Relaxed structures: HfMoSi

In HfMoSi, every Mo atom was replaced by Pd or Ta. Each began in the structure of HfMoSi, and the atoms and the lattice relaxed within its symmetry.

HfTaSi (Pnma), relaxed in PBEsol (VASP):
{"group": "Pnma", "cell": {"a": 6.909, "b": 3.573, "c": 8.363}, "sites": [["Hf", "4c", 0.0429, 0.25, 0.3333], ["Si", "4c", 0.2463, 0.75, 0.1407], ["Ta", "4c", 0.1332, 0.25, 0.9392]]}

HfTaSi (Pnma), held on the lattice of HfMoSi, relaxed in PBEsol (VASP):
{"group": "Pnma", "cell": {"a": 6.902, "b": 3.457, "c": 8.131}, "sites": [["Hf", "4c", 0.0436, 0.25, 0.3342], ["Si", "4c", 0.2477, 0.75, 0.1392], ["Ta", "4c", 0.1314, 0.25, 0.9364]]}
